Relaxed structures: TiTa2Nb2

Films of TiTa2Nb2 with (110) faces were cut to different thicknesses. Each has the bulk's composition, and bare surfaces. Indices refer to the conventional cell of the ordered crystal (C2/m). The in-plane lattice was held at the bulk's, and all atoms relaxed.

The (110) surface of TiTa2Nb2 (C2/m), 4.3 Å film, relaxed in r2SCAN:
5
Lattice="2.8477 0.0044 0 -0.9691 7.1332 0 0 0 16.4911" pbc="T T F"
Nb 0.966 0.459 6.749
Ta 0.089 3.045 7.396
Ti 1.876 5.627 8.246
Ta 1.785 1.07 9.095
Nb 0.908 3.656 9.742

The (110) surface of TiTa2Nb2 (C2/m), 4.3 Å film, relaxed in PBEsol:
5
Lattice="2.8256 -0.0001 0 -0.9727 7.0662 0 0 0 16.4911" pbc="T T F"
Nb 0.964 0.449 6.762
Ta 0.053 3.005 7.392
Ti 1.853 5.57 8.246
Ta 1.799 1.069 9.099
Nb 0.889 3.625 9.729

The (110) surface of TiTa2Nb2 (C2/m), 4.3 Å film, relaxed in r2SCAN+SOC:
5
Lattice="2.85 0.0068 0 -0.964 7.1218 0 0 0 16.4911" pbc="T T F"
Nb 0.972 0.461 6.745
Ta 0.086 3.039 7.396
Ti 1.882 5.62 8.246
Ta 1.792 1.072 9.095
Nb 0.907 3.65 9.746

The (110) surface of TiTa2Nb2 (C2/m), 8.7 Å film, relaxed in r2SCAN:
10
Lattice="2.8477 0.0044 0 -0.9691 7.1332 0 0 0 20.8396" pbc="T T F"
Nb 0.988 0.649 6.642
Ta 0.071 3.028 7.424
Ti 1.977 5.676 8.281
Ta 1.86 1.026 9.117
Nb 0.904 3.62 9.947
Nb -0.002 6.118 10.893
Ta 0.011 1.578 11.723
Ti 1.773 4.066 12.559
Ta 0.831 6.709 13.416
Nb 0.883 1.956 14.197

The (110) surface of TiTa2Nb2 (C2/m), 8.7 Å film, relaxed in PBEsol:
10
Lattice="2.8256 -0.0001 0 -0.9727 7.0662 0 0 0 20.8396" pbc="T T F"
Nb 0.98 0.63 6.678
Ta 0.067 3.006 7.446
Ti 1.933 5.615 8.272
Ta 1.852 1.019 9.136
Nb 0.901 3.591 9.958
Nb -0.021 6.052 10.882
Ta 0.001 1.558 11.704
Ti 1.773 4.028 12.568
Ta 0.813 6.637 13.394
Nb 0.873 1.946 14.161

The (110) surface of TiTa2Nb2 (C2/m), 8.7 Å film, relaxed in r2SCAN+SOC:
10
Lattice="2.85 0.0068 0 -0.964 7.1218 0 0 0 20.8396" pbc="T T F"
Nb 0.986 0.649 6.64
Ta 0.068 3.026 7.423
Ti 1.974 5.668 8.276
Ta 1.858 1.029 9.117
Nb 0.907 3.615 9.95
Nb 0.004 6.109 10.889
Ta 0.017 1.573 11.723
Ti 1.787 4.063 12.564
Ta 0.844 6.698 13.417
Nb 0.889 1.953 14.2

The (110) surface of TiTa2Nb2 (C2/m), 13.0 Å film, relaxed in r2SCAN:
15
Lattice="2.8477 0.0044 0 -0.9691 7.1332 0 0 0 25.1881" pbc="T T F"
Nb 1.024 0.671 6.637
Ta 0.091 3.046 7.398
Ti 1.984 5.677 8.253
Ta 1.898 1.051 9.112
Nb 0.945 3.631 9.942
Nb 0.065 6.121 10.835
Ta 0.099 1.571 11.723
Ti 1.874 4.116 12.594
Ta 0.801 6.656 13.465
Nb 0.835 2.105 14.353
Nb -0.045 4.596 15.246
Ta 2.818 0.047 16.076
Ti 1.764 2.554 16.935
Ta 0.809 5.181 17.79
Nb 0.845 0.422 18.551

The (110) surface of TiTa2Nb2 (C2/m), 13.0 Å film, relaxed in PBEsol:
15
Lattice="2.8256 -0.0001 0 -0.9727 7.0662 0 0 0 25.1881" pbc="T T F"
Nb 1.018 0.643 6.7
Ta 0.087 3.019 7.443
Ti 1.937 5.612 8.268
Ta 1.887 1.037 9.152
Nb 0.932 3.598 9.969
Nb 0.041 6.06 10.849
Ta 0.077 1.558 11.732
Ti 1.853 4.073 12.594
Ta 0.803 6.588 13.456
Nb 0.839 2.086 14.339
Nb -0.051 4.549 15.219
Ta 2.792 0.043 16.036
Ti 1.769 2.534 16.92
Ta 0.793 5.128 17.745
Nb 0.835 0.437 18.488

The (110) surface of TiTa2Nb2 (C2/m), 13.0 Å film, relaxed in r2SCAN+SOC:
15
Lattice="2.85 0.0068 0 -0.964 7.1218 0 0 0 25.1881" pbc="T T F"
Nb 1.018 0.673 6.634
Ta 0.087 3.046 7.397
Ti 1.979 5.671 8.246
Ta 1.894 1.055 9.109
Nb 0.944 3.63 9.942
Nb 0.063 6.117 10.833
Ta 0.101 1.567 11.722
Ti 1.879 4.111 12.594
Ta 0.807 6.648 13.466
Nb 0.844 2.098 14.355
Nb -0.036 4.585 15.246
Ta 2.828 0.045 16.079
Ti 1.779 2.551 16.942
Ta 0.821 5.169 17.791
Nb 0.854 0.42 18.555
